Relaxed structures from a DFT study of Si on Ba's site in BaTiO3 (P4mm)

They can include metastable forms and reference structures, such as a clean host or a free molecule. Learned potentials proposed many of the starting structures, and made any amorphous part.

A periodic cell (Ba11O36SiTi12, charge +2), relaxed in r2SCAN:
60
Lattice="-3.972 -7.944 -4.1134 3.972 -7.944 4.1134 -7.944 3.972 4.1134" pbc="T T T"
Ti -5.864 -6.012 -2.199
O -1.935 -11.957 -1.978
O -3.962 -9.967 -1.986
O -5.981 -7.935 -1.99
O -1.949 -7.946 -2
O -7.981 -5.905 -1.984
O -3.951 -5.917 -2.002
Ba -3.979 -7.946 -0.073
Ba -0.012 -11.936 -0.005
Ba -7.962 -3.984 -0.005
Ba -3.993 -3.989 -0.035
Ba -0.012 -3.962 -0.006
O -2.038 -13.85 0.131
O -1.996 -9.925 0.138
O -9.886 -6.018 0.129
O -5.972 -5.984 0.119
O -1.98 -5.977 0.101
O -5.97 -1.963 0.108
O -2.023 -2.022 0.093
O -6.005 -9.974 0.23
Ti -2.039 -5.987 1.92
Ti -10.001 -5.889 1.911
Ti -6.033 -5.942 1.932
Ti -9.952 -2.061 1.912
Ti -5.994 -2.003 1.927
Ti -1.949 -1.938 1.872
Ti -1.991 -9.954 1.96
Ti 1.905 -10.025 2.001
Ti -5.877 -9.837 2.04
Ti 1.886 -5.864 2.019
O -1.966 -11.881 2.123
O -4.006 -9.979 2.124
O 0.038 -9.869 2.106
O -6.015 -7.976 2.137
O -1.998 -7.947 2.124
O -7.921 -5.963 2.128
O -3.965 -5.989 2.077
O 0.036 -6.024 2.121
O -5.962 -3.973 2.066
O -1.961 -3.992 2.08
O -7.921 -1.985 2.123
O -3.978 -1.957 2.076
O -9.863 0.049 2.117
O -6.013 0.033 2.127
Ba -3.959 -3.955 3.809
Ba -3.959 -7.911 4.103
Ba 0.022 -7.938 4.103
Ba -7.943 -3.973 4.079
Ba -0.03 -3.966 4.088
Ba -3.969 -0.03 4.093
O -5.895 -9.872 4.239
O -5.901 -5.902 4.29
O -2.03 -5.903 4.322
O -5.906 -2.034 4.309
Ti -1.884 -6.043 6.142
O -3.974 -5.64 6.46
O -5.643 -3.967 6.469
O -2.303 -3.972 6.484
O -3.97 -2.301 6.477
Si -3.977 -3.972 6.696

A periodic cell (Ba11O36SiTi12), relaxed in r2SCAN:
60
Lattice="-3.972 -7.944 -4.1134 3.972 -7.944 4.1134 -7.944 3.972 4.1134" pbc="T T T"
Ti -5.883 -6.026 -2.191
O -1.963 -11.934 -2.012
O -1.92 -7.932 -1.977
O -7.955 -5.95 -2.002
O -3.943 -5.903 -1.979
O -1.948 -3.957 -2.006
O -3.917 -9.951 -1.94
O -5.957 -7.901 -1.936
Ba -3.965 -11.918 0
Ba -3.968 -7.949 -0.017
Ba -0.015 -7.943 -0.014
Ba -7.96 -3.987 -0.046
Ba -3.971 -3.977 0.015
Ba -0.014 -3.991 -0.007
O -2.008 -13.854 0.116
O -5.935 -9.917 0.077
O -1.952 -9.923 0.131
O -9.881 -5.99 0.109
O -1.966 -5.957 0.131
O -5.933 -5.931 0.122
O -5.945 -1.974 0.125
O -1.778 -1.791 0.092
Ti -10.005 -5.893 1.915
Ti -9.995 -2.076 1.886
Ti -6.032 -9.999 2.003
Ti -2.046 -9.975 1.966
O -7.893 -9.874 2.046
Ti -6.002 -5.997 1.96
Ti -2.021 -5.996 1.962
Ti -6.01 -2.016 1.969
O -5.897 -11.872 2.063
O -1.955 -11.886 2.127
O -3.926 -9.899 2.11
O 0.05 -9.905 2.136
O -5.923 -7.9 2.114
O -1.95 -7.91 2.131
O 0.062 -5.991 2.124
O -7.905 -5.946 2.11
O -3.919 -5.928 2.118
O -5.93 -3.926 2.128
O -1.938 -3.913 2.082
O -7.921 -1.983 2.098
O -3.897 -1.958 2.068
Ti -1.976 -1.973 2.073
O -5.986 0.041 2.135
O 2.172 -7.979 2.304
Ba -7.972 -7.988 4.066
Ba -3.95 -7.949 4.076
Ba -0.003 -7.938 4.127
Ba -3.96 -3.969 4.088
Ba -3.96 -0.001 4.09
O -5.915 -9.893 4.195
O -5.936 -5.942 4.223
O -2.013 -5.944 4.27
O -5.945 -2.021 4.261
Ti -6.061 -6.076 6.034
Ti -1.913 -5.96 6.122
Ti -5.973 -1.924 6.117
O -4.001 -5.783 6.422
Si -4.531 -4.535 7.63

A periodic cell (Ba11O36SiTi12, charge +1, atomic moments summing to 0.6 μB), relaxed in r2SCAN:
60
Lattice="-3.972 -7.944 -4.1134 3.972 -7.944 4.1134 -7.944 3.972 4.1134" pbc="T T T"
Ti -5.858 -6.037 -2.185
O -1.968 -11.926 -2.009
O -1.932 -7.92 -1.982
O -7.943 -5.945 -2.002
O -3.924 -5.902 -1.986
O -1.951 -3.96 -2.015
O -3.908 -9.932 -1.945
O -5.944 -7.889 -1.94
Ba -3.96 -11.918 0
O -5.939 -9.921 0.032
Ba -7.945 -7.935 0.005
Ba -3.966 -7.943 0.003
Ba -7.937 -3.986 -0.023
Ba -3.975 -3.974 0.031
Ba 0 -3.995 0.008
O -1.977 -13.879 0.112
O -1.956 -9.915 0.129
O -9.91 -5.952 0.103
O -1.966 -5.953 0.13
O -5.923 -5.928 0.117
O -5.939 -1.969 0.131
O -1.727 -1.742 0.064
Ti -10.013 -5.883 1.913
Ti -9.989 -2.087 1.882
Ti -2.057 -9.981 1.961
Ti -6.007 -6.004 1.954
Ti -2.024 -6.005 1.964
Ti -6.018 -2.026 1.972
O -5.906 -11.865 2.076
O -1.95 -11.88 2.116
Ti -6.041 -10.014 2.081
O -7.887 -9.887 2.06
O -3.934 -9.906 2.108
O 0.048 -9.901 2.128
O -5.923 -7.905 2.105
O -1.95 -7.907 2.134
O 0.068 -5.994 2.132
O -7.906 -5.939 2.099
O -3.917 -5.925 2.122
O -5.922 -3.922 2.128
O -1.933 -3.9 2.074
O -7.926 -1.974 2.097
O -3.884 -1.949 2.068
O -5.984 0.052 2.138
Ti -1.978 -1.985 2.198
O 2.205 -7.962 2.325
Si 3.294 -8.631 3.41
Ba -7.982 -7.979 4.042
Ba -3.948 -7.957 4.075
Ba -0.002 -7.943 4.136
Ba -7.958 -3.963 4.082
Ba -3.968 -3.968 4.091
O -5.931 -9.908 4.169
O -5.941 -5.946 4.205
O -2.009 -5.938 4.282
O -5.941 -2.021 4.265
Ti -6.11 -6.129 5.984
Ti -1.876 -5.977 6.13
Ti -5.986 -1.893 6.115
O -3.99 -5.753 6.432

A periodic cell (Ba11O36SiTi12, charge +2), relaxed in r2SCAN:
60
Lattice="-3.972 -7.944 -4.1134 3.972 -7.944 4.1134 -7.944 3.972 4.1134" pbc="T T T"
Si -4.274 -8.692 -3.003
O -2.779 -8.082 -2.652
O -5.517 -7.981 -2.139
O -7.825 -6.041 -2.059
O -3.969 -5.756 -2.047
Ti -2.107 -5.821 -2.024
Ti -5.925 -5.873 -1.936
O -1.975 -9.861 -0.153
O -1.995 -6.091 -0.195
O -5.922 -5.965 -0.067
Ba 0.032 -11.886 0.042
Ba -7.933 -7.954 0.038
Ba 0.03 -7.945 0.044
Ba -8.017 -4.008 0.033
O -1.254 -1.467 -0.045
Ba -3.931 -11.949 0.091
Ba -3.978 -3.989 0.051
Ba -3.959 -7.957 0.151
O -1.977 -11.898 2.029
O -7.926 -9.911 2.034
O 0.011 -5.953 2.038
O -8.022 -5.842 2.022
O -5.906 -3.984 2.038
O -2.017 -4.008 2.006
O -7.958 -2.106 2.016
O -3.872 -1.946 1.996
O -5.942 -0.043 1.984
O -5.887 -11.92 2.062
O -3.916 -9.919 2.07
O -1.919 -7.97 2.068
O -9.896 -7.946 2.061
O -5.996 -7.87 2.052
Ti -9.859 -6.092 2.126
Ti -5.858 -5.981 2.139
O -3.976 -5.988 2.078
O -0.072 -2.118 2.052
O -9.845 0.019 2.141
Ti -2.036 -9.934 2.232
O 0.194 -9.939 2.192
Ti -1.877 -6.044 2.219
Ti 2.077 -6.023 2.247
Ti -6.05 -2.023 2.161
Ti -6.042 -10.056 2.268
Ti -2.096 -2.192 2.334
O -1.96 -9.966 4.043
O -1.908 -5.971 4.018
O 2.015 -5.964 4.044
O -5.927 -1.983 3.985
O -5.964 1.838 4.013
O -5.93 -9.856 4.07
Ba -3.951 -7.971 4.149
O -5.944 -5.952 4.131
O -2.002 -2.037 4.113
Ba -7.927 -0.078 4.126
Ba 0.106 -7.964 4.184
Ba -3.975 -4.011 4.191
O -3.881 -6.008 6.001
Ti -5.867 -5.834 6.122
O -5.954 -3.934 6.053
Ti -2.039 -6.022 6.312

A periodic cell (Ba11O36SiTi12, charge +1, atomic moments summing to 0.5 μB), relaxed in r2SCAN:
60
Lattice="-3.972 -7.944 -4.1134 3.972 -7.944 4.1134 -7.944 3.972 4.1134" pbc="T T T"
Ti -5.872 -6.031 -2.189
O -1.945 -11.956 -1.978
O -3.976 -9.966 -1.966
O -6.002 -7.922 -1.969
O -1.957 -7.941 -1.974
O -8.004 -5.897 -1.982
O -3.969 -5.903 -1.975
O -1.935 -3.914 -1.99
Ba -0.023 -11.944 -0.005
Ba -3.991 -7.94 -0.05
Ba -7.988 -3.977 -0.011
Ba -4 -3.983 -0.011
Ba -0.023 -3.946 -0.007
O -2.049 -13.841 0.142
O -2.004 -9.92 0.146
O -9.9 -6.009 0.138
O -5.986 -5.971 0.136
O -1.992 -5.961 0.125
O -5.981 -1.96 0.119
O -2.042 -2.023 0.114
O -5.999 -9.948 0.196
Ti -2.049 -5.991 1.95
Ti -10.019 -5.882 1.92
Ti -9.955 -2.047 1.921
Ti -5.991 -1.993 1.949
Ti -1.962 -1.964 1.897
Ti -2 -9.964 1.971
Ti 1.919 -9.992 1.993
Ti -5.918 -9.862 2.016
Ti -6.046 -5.937 1.958
Ti 1.902 -5.884 1.999
O -1.976 -11.861 2.137
O -4.018 -9.971 2.125
O 0.028 -9.86 2.116
O -6.03 -7.976 2.135
O -2.007 -7.927 2.133
O -7.939 -5.955 2.134
O -3.977 -5.974 2.098
O 0.031 -6.014 2.124
O -5.979 -3.966 2.09
O -1.979 -3.963 2.105
O -7.947 -1.982 2.128
O -4.006 -1.952 2.1
O -6.032 0.043 2.126
Ba -3.977 -3.955 3.918
Ba -3.975 -7.917 4.1
Ba 0.027 -7.937 4.11
Ba -7.959 -3.967 4.095
Ba -0.03 -3.969 4.096
Ba -3.989 -0.011 4.098
O -5.911 -9.865 4.248
O -5.936 -5.919 4.269
O -2.021 -5.917 4.287
O -5.941 -2.009 4.275
Ti -1.922 -6.009 6.122
O -3.988 -5.662 6.405
O -5.685 -3.962 6.408
O -2.285 -3.968 6.418
O -3.981 -2.267 6.413
Si -3.993 -3.969 6.968

A periodic cell (Ba25O78SiTi26, charge +2), relaxed in r2SCAN:
130
Lattice="11.9159 3.972 0 0 11.9159 -4.1134 3.972 0 12.3402" pbc="T T T"
Ti 5.926 9.928 -2.153
Ti 1.918 10.009 -2.204
Ti 9.913 10.003 -2.156
Ti 9.96 13.978 -2.208
O 0.02 5.94 -2.001
O 1.992 7.908 -2.003
O 5.983 7.905 -2.001
O 4.008 9.914 -2.002
O 7.987 9.894 -2.006
O 2.017 11.914 -2
O 5.983 11.902 -2.011
O 9.949 11.883 -2.005
O 7.954 13.903 -2.002
O 11.921 13.871 -2
Ba 3.985 11.913 -0.066
Ba 3.998 3.987 0.013
Ba 7.964 3.975 0.011
Ba 3.968 7.941 -0.031
Ba 11.92 7.926 0.003
Ba 7.945 7.953 -0.01
Ba 7.964 11.922 -0.04
Ba 11.911 11.908 -0.019
O 2.047 2.038 0.115
O 5.97 1.985 0.108
O 1.992 5.952 0.106
O 5.973 5.963 0.114
O 9.888 6.011 0.121
O 1.974 9.928 0.09
O 5.979 9.92 0.094
O 9.938 9.924 0.113
O 9.942 13.914 0.129
Ti 1.953 1.952 1.91
Ti 2.005 5.924 1.946
Ti 9.989 5.926 1.912
Ti 1.972 9.892 1.906
Ti 5.984 9.902 1.919
Ti 5.966 1.986 1.951
Ti 5.997 5.95 1.955
Ti 9.95 9.905 1.952
Ti 9.94 13.888 1.952
O 3.993 1.981 2.107
O 1.988 3.996 2.108
O 5.966 3.984 2.102
O 9.913 3.976 2.115
O 3.969 5.978 2.109
O 7.934 5.964 2.118
O 11.923 5.992 2.115
O 1.986 7.977 2.107
O 5.966 7.969 2.114
O 9.938 7.966 2.117
O 3.977 9.935 2.064
O 7.939 9.939 2.113
O 11.917 9.944 2.108
O 5.975 11.937 2.07
O 9.928 11.94 2.113
O 11.926 13.918 2.116
Ba 3.977 11.917 3.8
Ba 3.973 3.961 4.056
Ba 7.96 3.98 4.078
Ba 11.908 3.98 4.062
Ba 3.98 7.939 4.054
Ba 7.973 7.932 4.07
Ba 11.92 7.95 4.079
Ba 7.964 11.913 4.056
Ba 11.926 11.908 4.058
O 1.977 1.997 4.215
O 5.978 2 4.209
O 5.956 5.966 4.244
O 9.941 5.967 4.249
O 9.936 9.949 4.249
O 13.911 9.942 4.252
O 5.913 9.991 4.3
O 9.938 13.906 4.256
O 13.96 13.966 4.314
Ti 5.983 1.97 6.028
Ti 13.889 5.936 6.028
Ti 5.969 5.897 6.078
Ti 9.935 5.949 6.076
Ti 6.066 9.835 6.124
Ti 10.006 9.932 6.087
Ti 13.951 9.863 6.086
Ti 13.822 13.804 6.131
Ti 9.939 13.898 6.085
O 3.98 2.011 6.184
O 7.938 2.01 6.23
O 5.963 3.986 6.227
O 9.935 3.998 6.235
O 13.895 3.995 6.181
O 3.973 5.959 6.236
O 7.933 5.989 6.229
O 11.929 5.987 6.232
O 5.902 7.987 6.229
O 9.922 7.981 6.232
O 13.904 7.961 6.231
O 7.912 10.008 6.227
O 11.924 9.961 6.227
O 9.96 11.942 6.239
O 13.971 11.963 6.233
O 11.955 13.963 6.229
O 3.977 10.236 6.458
O 5.657 11.907 6.48
Si 3.983 11.911 6.697
Ba 3.976 3.966 8.191
Ba 7.954 3.979 8.187
Ba 11.913 3.978 8.175
Ba 7.962 7.933 8.221
Ba 11.909 7.949 8.204
Ba 3.977 7.971 8.229
Ba 7.938 11.91 8.238
Ba 11.904 11.897 8.241
O 5.96 5.95 8.347
O 6.013 9.877 8.346
O 9.936 9.92 8.342
O 13.918 9.924 8.337
O 13.855 13.853 8.339
O 5.917 1.925 8.422
O 9.94 5.947 8.359
O 13.962 5.896 8.418
Ti 6.055 2.077 10.245
Ti 9.865 5.949 10.198
Ti 5.909 6.036 10.191
Ti 13.812 6.046 10.244
O 7.925 1.92 10.344
O 5.907 3.909 10.345
O 7.958 5.923 10.337
O 11.965 5.876 10.344
O 13.977 7.884 10.342
O 9.917 3.943 10.354
O 3.986 1.67 10.575
O 14.224 3.969 10.598

A periodic cell (Ba25O78SiTi26), relaxed in r2SCAN:
130
Lattice="11.9159 3.972 0 0 11.9159 -4.1134 3.972 0 12.3402" pbc="T T T"
Ti 1.902 9.944 -2.19
Ti 9.907 9.974 -2.153
Ti 5.91 9.925 -2.149
O 8.022 13.907 -2.052
Ti 9.934 13.954 -2.059
O 1.993 7.947 -1.993
O 5.986 7.936 -1.998
O 4.016 9.933 -1.995
O 7.978 9.934 -1.998
O 11.915 9.925 -1.997
O 2.032 11.923 -1.964
O 5.988 11.922 -1.997
O 9.947 11.93 -2.047
O 11.935 13.873 -1.93
Ba 3.96 3.97 -0.022
Ba 7.927 3.968 -0.002
Ba 3.96 7.939 -0.031
Ba 7.929 7.95 -0.016
Ba 11.914 7.91 -0.028
Ba 3.968 11.908 -0.021
Ba 7.94 11.917 -0.02
Ba 11.925 11.895 -0.012
O 2.017 2.014 0.092
O 5.967 1.98 0.111
O 1.984 5.957 0.125
O 5.958 5.956 0.124
O 9.882 6.003 0.121
O 1.991 9.933 0.141
O 5.959 9.932 0.129
O 9.927 9.934 0.11
O 9.93 13.908 0.073
Ti 1.891 1.898 1.889
Ti 9.964 5.896 1.915
Ti 5.896 1.979 1.955
Ti 1.993 5.901 1.964
Ti 5.978 5.955 1.967
Ti 1.984 9.882 1.966
Ti 5.949 9.924 1.966
Ti 9.927 9.882 1.952
Ti 9.927 13.881 1.961
O 4.002 1.982 2.098
O 1.982 3.981 2.109
O 5.968 3.967 2.117
O 3.958 5.962 2.126
O 7.928 5.961 2.119
O 11.914 6 2.143
O 5.949 7.948 2.124
O 1.977 7.963 2.128
O 9.925 7.967 2.116
O 3.972 9.934 2.125
O 7.936 9.936 2.123
O 11.905 9.936 2.12
O 5.953 11.92 2.123
O 9.926 11.945 2.101
O 11.903 13.914 2.11
O 9.906 3.99 2.182
Ba 3.96 3.947 4.079
Ba 7.925 3.982 4.11
Ba 11.923 3.973 4.091
Ba 3.976 7.918 4.086
Ba 7.95 7.941 4.094
Ba 11.91 7.928 4.097
Ba 3.971 11.91 4.096
Ba 7.933 11.915 4.078
Ba 11.882 11.887 4.063
O 5.965 1.984 4.232
O 5.946 5.962 4.242
O 9.924 9.933 4.25
O 9.929 13.896 4.228
O 13.906 13.91 4.227
O 1.979 1.983 4.263
O 9.928 5.967 4.26
O 5.909 9.92 4.274
O 13.89 9.926 4.253
Ti 13.783 13.783 6.039
Ti 5.946 1.979 6.081
Ti 13.888 5.896 6.086
Ti 5.951 5.959 6.086
Ti 9.925 5.95 6.085
Ti 6.022 9.944 6.116
Ti 9.969 9.927 6.092
Ti 13.918 9.852 6.092
Ti 9.836 13.893 6.083
O 3.971 1.99 6.236
O 7.946 1.995 6.213
O 5.947 3.979 6.225
O 9.924 3.977 6.228
O 13.896 3.986 6.244
O 3.954 5.96 6.232
O 7.925 5.974 6.232
O 11.913 5.963 6.248
O 5.902 7.961 6.235
O 9.924 7.955 6.246
O 13.893 7.962 6.249
O 7.918 9.925 6.233
O 11.906 9.944 6.237
O 6.014 11.928 6.176
O 9.933 11.915 6.235
O 13.92 11.94 6.245
O 11.953 13.918 6.242
O 3.936 10.111 6.431
Si 15.323 15.322 7.623
Ba 3.974 3.963 8.212
Ba 7.916 3.959 8.209
Ba 11.881 3.967 8.201
Ba 3.979 7.936 8.233
Ba 7.936 7.93 8.225
Ba 11.906 7.936 8.223
Ba 7.894 11.907 8.208
Ba 11.896 11.915 8.234
O 5.951 5.958 8.344
O 6.001 9.886 8.346
O 9.937 9.937 8.344
O 13.898 9.931 8.342
O 14.098 14.096 8.313
O 5.961 1.989 8.355
O 9.931 5.948 8.357
O 13.893 5.908 8.387
Ti 5.853 1.917 10.22
Ti 5.937 5.934 10.196
Ti 9.905 5.94 10.197
Ti 13.884 6.014 10.226
O 3.988 2.032 10.291
O 7.982 1.992 10.341
O 5.971 3.997 10.346
O 9.942 3.966 10.346
O 7.963 5.96 10.341
O 13.902 7.919 10.339
O 11.947 5.906 10.35
O 14.08 3.938 10.541

A periodic cell (Ba25O78SiTi26, charge +1, atomic moments summing to 0.5 μB), relaxed in r2SCAN:
130
Lattice="11.9159 3.972 0 0 11.9159 -4.1134 3.972 0 12.3402" pbc="T T T"
Ti 5.918 9.933 -2.157
Ti 1.911 10.013 -2.206
Ti 9.914 9.999 -2.164
Ti 9.963 13.979 -2.214
O 0.023 5.942 -2.01
O 1.995 7.905 -2.005
O 5.985 7.906 -2.007
O 4.01 9.914 -2.004
O 7.989 9.895 -2.018
O 2.028 11.911 -1.987
O 5.983 11.898 -2.014
O 9.949 11.883 -2.012
O 7.952 13.899 -2.007
O 11.922 13.86 -1.989
Ba 3.98 11.912 -0.05
Ba 3.99 3.975 -0.009
Ba 7.984 3.974 -0.015
Ba 3.971 7.945 -0.037
Ba 7.949 7.947 -0.029
Ba 11.924 7.904 -0.023
Ba 7.965 11.921 -0.045
Ba 11.913 11.91 -0.024
O 2.049 2.033 0.113
O 5.969 1.983 0.101
O 1.991 5.947 0.099
O 5.974 5.956 0.103
O 9.889 6.008 0.114
O 1.981 9.928 0.104
O 5.978 9.924 0.098
O 9.942 9.92 0.103
O 9.941 13.911 0.126
Ti 1.952 1.944 1.903
Ti 5.964 1.984 1.944
Ti 2.006 5.916 1.943
Ti 6.005 5.943 1.946
Ti 9.999 5.912 1.901
Ti 1.981 9.892 1.926
Ti 5.98 9.901 1.932
Ti 9.951 9.891 1.943
Ti 9.941 13.879 1.949
O 3.995 1.978 2.105
O 1.99 3.989 2.106
O 5.965 3.977 2.097
O 9.905 3.974 2.126
O 3.967 5.971 2.101
O 7.932 5.962 2.111
O 11.924 5.997 2.126
O 1.985 7.967 2.104
O 5.966 7.959 2.105
O 9.936 7.965 2.11
O 3.981 9.932 2.078
O 7.945 9.937 2.105
O 11.918 9.941 2.103
O 5.975 11.934 2.079
O 9.93 11.939 2.11
O 11.924 13.917 2.117
Ba 3.978 11.911 3.902
Ba 3.976 3.954 4.058
Ba 7.957 3.97 4.078
Ba 11.915 3.974 4.063
Ba 3.982 7.931 4.056
Ba 7.971 7.932 4.071
Ba 11.921 7.946 4.082
Ba 7.965 11.906 4.059
Ba 11.926 11.902 4.069
O 1.982 1.995 4.229
O 5.975 1.993 4.217
O 5.957 5.965 4.236
O 9.938 5.966 4.248
O 9.935 9.945 4.241
O 13.912 9.939 4.242
O 9.938 13.904 4.242
O 5.934 9.965 4.254
O 13.94 13.939 4.265
Ti 5.976 1.963 6.046
Ti 13.899 5.929 6.049
Ti 5.971 5.908 6.072
Ti 9.941 5.944 6.074
Ti 6.034 9.865 6.09
Ti 9.991 9.93 6.079
Ti 13.946 9.875 6.08
Ti 13.854 13.836 6.095
Ti 9.937 13.897 6.075
O 3.98 2.01 6.198
O 7.942 2.008 6.228
O 5.962 3.994 6.223
O 9.933 4.001 6.235
O 13.896 3.995 6.197
O 3.972 5.962 6.229
O 7.93 5.991 6.227
O 11.922 5.986 6.231
O 5.901 7.994 6.218
O 9.92 7.984 6.233
O 13.905 7.97 6.227
O 7.907 10.006 6.216
O 11.921 9.96 6.225
O 9.958 11.94 6.233
O 13.969 11.97 6.22
O 11.957 13.962 6.213
O 3.976 10.21 6.391
O 5.681 11.907 6.397
Si 3.983 11.912 6.955
Ba 3.978 3.974 8.19
Ba 7.947 3.978 8.191
Ba 11.914 3.977 8.178
Ba 7.953 7.939 8.212
Ba 11.913 7.946 8.204
Ba 3.975 7.992 8.207
Ba 7.917 11.914 8.215
Ba 11.909 11.91 8.22
O 5.959 5.957 8.339
O 6.016 9.878 8.348
O 9.934 9.924 8.337
O 13.918 9.931 8.328
O 13.854 13.854 8.337
O 5.937 1.946 8.369
O 9.937 5.949 8.351
O 13.944 5.92 8.366
Ti 6.024 2.049 10.205
Ti 5.91 6.031 10.185
Ti 9.874 5.952 10.191
Ti 13.842 6.021 10.203
O 7.922 1.919 10.325
O 5.908 3.902 10.327
O 9.918 3.943 10.343
O 7.961 5.922 10.331
O 11.97 5.877 10.326
O 13.979 7.881 10.323
O 3.988 1.694 10.502
O 14.199 3.969 10.511

A periodic cell (Ba11O36SiTi12, charge +2), relaxed in r2SCAN:
60
Lattice="-3.972 -7.944 -4.1134 3.972 -7.944 4.1134 -7.944 3.972 4.1134" pbc="T T T"
O -1.945 -11.974 -1.974
O -3.905 -9.922 -2.023
Ti -5.808 -6.061 -1.887
O -3.9 -5.876 -1.94
O -5.939 -7.894 -1.825
O -5.891 -9.942 -0.008
Ba -3.912 -7.962 0.017
O -5.909 -5.897 0
Ba -7.923 -3.968 -0.043
Ba -3.935 -3.931 0.023
O -1.955 -9.919 0.062
O -9.822 -5.967 0.105
O -1.92 -5.928 0.098
O -5.926 -1.989 0.091
O -1.886 -1.54 0.053
Ti -2.04 -10.008 1.89
Ti -2.014 -5.985 1.912
Ti -10.015 -5.864 1.907
Ti -9.939 -2.071 1.863
Ti -6.016 -2.022 1.947
O -1.965 -11.961 1.955
Ti -6.027 -10.019 2.019
O 0.028 -9.99 2.033
O 1.921 -8.005 1.991
O -5.915 -7.893 2.033
Ti -6.004 -6.022 2.006
O -1.954 -3.862 2.01
O -7.939 -1.975 2.043
O -5.795 -11.832 2.058
O -3.893 -9.894 2.066
O -1.922 -7.9 2.08
O -7.856 -5.938 2.072
O -3.914 -5.922 2.05
O -9.867 -3.94 2.09
O -5.921 -3.916 2.087
O -3.927 -1.909 2.076
O -9.818 0.06 2.077
O -6.058 0.119 2.102
O 0.071 -5.932 2.179
Ti -2.006 -1.947 2.174
Si 2.894 -8.266 3.35
Ba -7.996 -8.078 4.023
Ba -3.917 -7.971 4.019
O 2.626 -6.774 4.01
Ba -3.963 -3.968 4.048
O -5.939 -9.888 4.138
Ba -0.126 -7.901 4.141
O -5.913 -6.005 4.101
Ba -7.964 -3.953 4.053
Ba -0.012 -3.961 4.069
Ba -3.994 0.008 4.104
Ba -7.971 0.117 4.073
O -5.997 -1.955 4.166
O -2.072 -5.881 4.301
Ti -6.125 -6.098 5.909
O -3.895 -1.988 6.02
Ti -6.009 -1.911 5.982
O 0.041 -5.957 6.125
Ti -1.876 -5.905 6.144
O -4.006 -5.327 6.629

A periodic cell (Ba25O78SiTi26, charge +2), relaxed in r2SCAN:
130
Lattice="11.9159 3.972 0 0 11.9159 -4.1134 3.972 0 12.3402" pbc="T T T"
Si 11.593 15.187 -2.9
O 1.165 11.872 -2.624
Ti 2.062 9.781 -2.208
Ti 9.986 9.843 -2.126
Ti 6.038 9.974 -2.114
O 8.01 13.959 -2.081
O 5.921 7.946 -1.973
O 2.001 7.969 -1.96
O 7.925 9.92 -1.963
O 11.9 9.97 -1.972
O 3.877 10.067 -1.979
O 5.997 11.901 -1.992
O 9.886 11.921 -2.017
O 11.892 13.835 -1.932
Ti 9.789 13.722 -1.76
O 2.019 2.077 -0.026
Ba 3.979 3.998 0.044
Ba 3.99 7.96 0.014
Ba 7.928 7.967 0.035
Ba 11.908 7.986 0.029
O 9.89 13.876 0.031
Ba 7.991 3.957 0.079
O 5.992 5.952 0.148
O 9.937 5.976 0.052
Ba 3.981 11.935 0.086
Ba 7.883 11.884 0.106
Ba 11.93 11.911 0.071
O 1.993 5.98 0.152
O 5.95 9.916 0.154
O 1.996 9.984 0.155
O 9.939 9.954 0.166
O 3.965 1.869 2.037
Ti 1.957 6.018 1.998
Ti 5.917 5.971 2.001
Ti 1.975 9.968 2.006
Ti 5.926 9.956 2.022
Ti 9.899 10.011 2.018
Ti 1.816 2.099 2.091
O 5.935 3.924 2.106
O 2.027 3.965 2.104
O 10.353 3.981 2.08
O 8.038 5.857 2.135
O 4.007 5.952 2.135
Ti 9.927 6.085 2.129
O 11.878 6.191 2.124
O 2 7.937 2.135
O 6.01 7.894 2.147
O 9.884 7.938 2.132
O 7.971 9.946 2.149
O 5.959 11.89 2.104
O 9.963 11.913 2.146
O 7.983 13.887 2.104
O 11.947 13.9 2.135
Ti 5.831 2.001 2.196
O 4.004 9.905 2.158
O 11.953 9.916 2.159
O 2.027 11.91 2.154
Ti 9.904 13.937 2.267
O 1.977 1.843 3.908
O 5.965 1.976 4.067
Ba 3.979 7.941 4.119
Ba 7.93 7.969 4.144
O 9.961 13.912 4.129
Ba 3.929 3.96 4.159
Ba 7.911 3.974 4.191
O 5.981 5.931 4.239
O 9.951 5.95 4.19
Ba 11.933 7.985 4.2
O 6.014 9.933 4.246
Ba 3.995 11.925 4.181
Ba 7.929 11.931 4.18
Ba 11.932 11.95 4.186
Ba 11.934 3.994 4.315
O 9.959 9.928 4.265
O 13.919 9.96 4.283
O 13.925 13.908 4.284
Ti 5.916 5.98 6.091
Ti 9.898 5.99 6.122
O 4.057 9.884 6.123
Ti 5.896 9.924 6.115
Ti 9.89 9.985 6.117
Ti 13.875 9.956 6.136
Ti 13.954 13.948 6.117
O 3.995 1.987 6.171
O 5.998 3.959 6.209
O 9.957 3.956 6.234
O 8.011 5.938 6.242
O 11.965 5.943 6.225
O 6.007 7.918 6.218
O 9.978 7.904 6.248
O 13.929 7.93 6.209
O 6.006 11.936 6.217
O 9.964 11.915 6.239
Ti 5.931 2.023 6.322
O 4.029 5.945 6.26
O 8.014 9.927 6.259
O 11.971 9.942 6.283
O 13.958 11.945 6.338
Ti 13.887 5.981 6.408
Ti 9.863 13.941 6.372
O 12.065 13.92 6.354
O 5.957 1.989 8.166
O 13.922 5.99 8.219
Ba 3.983 7.923 8.223
Ba 7.995 7.909 8.203
O 9.927 13.883 8.222
Ba 3.99 3.973 8.264
Ba 7.95 3.968 8.294
Ba 11.922 3.981 8.32
Ba 11.934 7.948 8.272
O 6.006 9.782 8.299
Ba 7.885 11.9 8.251
Ba 11.896 11.91 8.255
O 14.594 14.406 8.346
O 5.985 5.97 8.372
O 9.957 5.954 8.378
O 9.939 9.934 8.38
O 13.914 9.916 8.374
Ti 6.008 5.887 10.216
Ti 9.978 5.987 10.242
O 3.984 2.043 10.3
O 7.987 1.998 10.321
O 5.955 4.012 10.327
O 13.911 4.039 10.271
O 9.968 3.96 10.367
O 7.945 5.958 10.373
O 11.93 5.985 10.373
O 13.917 7.973 10.37
Ti 5.866 1.897 10.507
Ti 13.965 5.876 10.534
